Relaxed structures: TiSi2C3

Biaxial strain was applied to TiSi2C3 in the (10-10) plane. Positive strain is tensile. Indices refer to the conventional cell of the ordered crystal (P3m1). The atoms and the rest of the lattice relaxed, so that the only stress is the imposed one.

TiSi2C3 (P3m1), relaxed in rSCAN (VASP):
{"group": "P3m1", "cell": {"a": 3.142, "c": 7.856}, "sites": [["C", "1a", 0, 0, 0.0173], ["C", "1b", "1/3", "2/3", 0.6505], ["C", "1c", "2/3", "1/3", 0.3341], ["Si", "1a", 0, 0, 0.2563], ["Si", "1c", "2/3", "1/3", 0.5769], ["Ti", "1b", "1/3", "2/3", 0.915]]}

TiSi2C3 (P3m1), -0.5% biaxial strain in the (10-10) plane, relaxed in r2SCAN (VASP):
{"group": "Cm", "cell": {"a": 5.463, "b": 3.131, "c": 7.829, "beta": 90.11}, "sites": [["C", "2a", 0.1669, 0.5, 0.6659], ["C", "2a", 0.3339, 0, 0.3496], ["C", "2a", 0.4998, 0.5, 0.983], ["Si", "2a", 0.1669, 0.5, 0.4229], ["Si", "2a", 0.4999, 0.5, 0.7437], ["Ti", "2a", 0.3326, 0, 0.0848]]}

TiSi2C3 (P3m1), -0.5% biaxial strain in the (10-10) plane, relaxed in PBEsol (VASP):
{"group": "Cm", "cell": {"a": 5.452, "b": 3.123, "c": 7.814, "beta": 90.1}, "sites": [["C", "2a", 0.167, 0.5, 0.6659], ["C", "2a", 0.3342, 0, 0.3488], ["C", "2a", 0.4996, 0.5, 0.9839], ["Si", "2a", 0.167, 0.5, 0.4222], ["Si", "2a", 0.4999, 0.5, 0.7438], ["Ti", "2a", 0.3324, 0, 0.0854]]}

TiSi2C3 (P3m1), -0.5% biaxial strain in the (10-10) plane, relaxed in rSCAN (VASP):
{"group": "Cm", "cell": {"a": 5.454, "b": 3.126, "c": 7.818, "beta": 90.07}, "sites": [["C", "2a", 0.167, 0.5, 0.6659], ["C", "2a", 0.3342, 0, 0.3496], ["C", "2a", 0.4995, 0.5, 0.983], ["Si", "2a", 0.1671, 0.5, 0.4229], ["Si", "2a", 0.4999, 0.5, 0.7437], ["Ti", "2a", 0.3322, 0, 0.085]]}

TiSi2C3 (P3m1), +0.5% biaxial strain in the (10-10) plane, relaxed in r2SCAN (VASP):
{"group": "Cm", "cell": {"a": 5.437, "b": 3.162, "c": 7.907, "beta": 90.1}, "sites": [["C", "2a", 0.1673, 0.5, 0.3495], ["C", "2a", 0.3336, 0, 0.6659], ["C", "2a", 0.4997, 0.5, 0.9825], ["Si", "2a", 0.3336, 0, 0.4234], ["Si", "2a", 0.4999, 0.5, 0.7438], ["Ti", "2a", 0.1659, 0.5, 0.0849]]}

TiSi2C3 (P3m1), +0.5% biaxial strain in the (10-10) plane, relaxed in PBEsol (VASP):
{"group": "Cm", "cell": {"a": 5.423, "b": 3.155, "c": 7.892, "beta": 90.09}, "sites": [["C", "2a", 0.1675, 0.5, 0.3487], ["C", "2a", 0.3336, 0, 0.6658], ["C", "2a", 0.4996, 0.5, 0.9834], ["Si", "2a", 0.3337, 0, 0.4227], ["Si", "2a", 0.4999, 0.5, 0.7439], ["Ti", "2a", 0.1657, 0.5, 0.0855]]}

TiSi2C3 (P3m1), +0.5% biaxial strain in the (10-10) plane, relaxed in rSCAN (VASP):
{"group": "Cm", "cell": {"a": 5.428, "b": 3.157, "c": 7.896, "beta": 90.16}, "sites": [["C", "2a", 0.1666, 0.5, 0.3342], ["C", "2a", 0.3333, 0, 0.6505], ["C", "2a", 0.4997, 0.5, 0.0175], ["Si", "2a", 0.0001, 0, 0.2562], ["Si", "2a", 0.1669, 0.5, 0.5766], ["Ti", "2a", 0.3335, 0, 0.915]]}

TiSi2C3 (P3m1), +1% biaxial strain in the (10-10) plane, relaxed in r2SCAN (VASP):
{"group": "Cm", "cell": {"a": 5.424, "b": 3.178, "c": 7.947, "beta": 90.2}, "sites": [["C", "2a", 0.1679, 0.5, 0.3495], ["C", "2a", 0.3338, 0, 0.6659], ["C", "2a", 0.4995, 0.5, 0.9822], ["Si", "2a", 0.3338, 0, 0.4236], ["Si", "2a", 0.4999, 0.5, 0.7438], ["Ti", "2a", 0.1651, 0.5, 0.0849]]}

TiSi2C3 (P3m1), +1% biaxial strain in the (10-10) plane, relaxed in PBEsol (VASP):
{"group": "Cm", "cell": {"a": 5.409, "b": 3.17, "c": 7.931, "beta": 90.19}, "sites": [["C", "2a", 0.0008, 0, 0.0169], ["C", "2a", 0.1661, 0.5, 0.3342], ["C", "2a", 0.3317, 0, 0.6513], ["Si", "2a", 0.0002, 0, 0.2561], ["Si", "2a", 0.166, 0.5, 0.5771], ["Ti", "2a", 0.3353, 0, 0.9145]]}

TiSi2C3 (P3m1), +1% biaxial strain in the (10-10) plane, relaxed in rSCAN (VASP):
{"group": "Cm", "cell": {"a": 5.415, "b": 3.173, "c": 7.935, "beta": 90.15}, "sites": [["C", "2a", 0.1683, 0.5, 0.3495], ["C", "2a", 0.3339, 0, 0.6658], ["C", "2a", 0.4992, 0.5, 0.9822], ["Si", "2a", 0.3342, 0, 0.4236], ["Si", "2a", 0.4999, 0.5, 0.7438], ["Ti", "2a", 0.1647, 0.5, 0.085]]}

TiSi2C3 (P3m1), +1% biaxial strain in the (10-10) plane, other dimensions held, relaxed in r2SCAN (VASP):
{"group": "Cm", "cell": {"a": 5.45, "b": 3.178, "c": 7.947, "beta": 90.0}, "sites": [["C", "2a", 0.1682, 0.5, 0.6505], ["C", "2a", 0.3337, 0, 0.3341], ["C", "2a", 0.4992, 0.5, 0.0175], ["Si", "2a", 0.3342, 0, 0.5765], ["Si", "2a", 0.4998, 0.5, 0.2561], ["Ti", "2a", 0.165, 0.5, 0.9153]]}

TiSi2C3 (P3m1), +1% biaxial strain in the (10-10) plane, other dimensions held, relaxed in PBEsol (VASP):
{"group": "Cm", "cell": {"a": 5.437, "b": 3.17, "c": 7.931, "beta": 90.0}, "sites": [["C", "2a", 0.1685, 0.5, 0.6513], ["C", "2a", 0.3337, 0, 0.3342], ["C", "2a", 0.499, 0.5, 0.0166], ["Si", "2a", 0.3343, 0, 0.5772], ["Si", "2a", 0.4997, 0.5, 0.256], ["Ti", "2a", 0.1648, 0.5, 0.9147]]}

TiSi2C3 (P3m1), +1% biaxial strain in the (10-10) plane, other dimensions held, relaxed in rSCAN (VASP):
{"group": "Cm", "cell": {"a": 5.442, "b": 3.173, "c": 7.935, "beta": 90.0}, "sites": [["C", "2a", 0.0009, 0, 0.9825], ["C", "2a", 0.1663, 0.5, 0.6659], ["C", "2a", 0.3317, 0, 0.3495], ["Si", "2a", 0.0002, 0, 0.7438], ["Si", "2a", 0.1657, 0.5, 0.4235], ["Ti", "2a", 0.3351, 0, 0.0848]]}
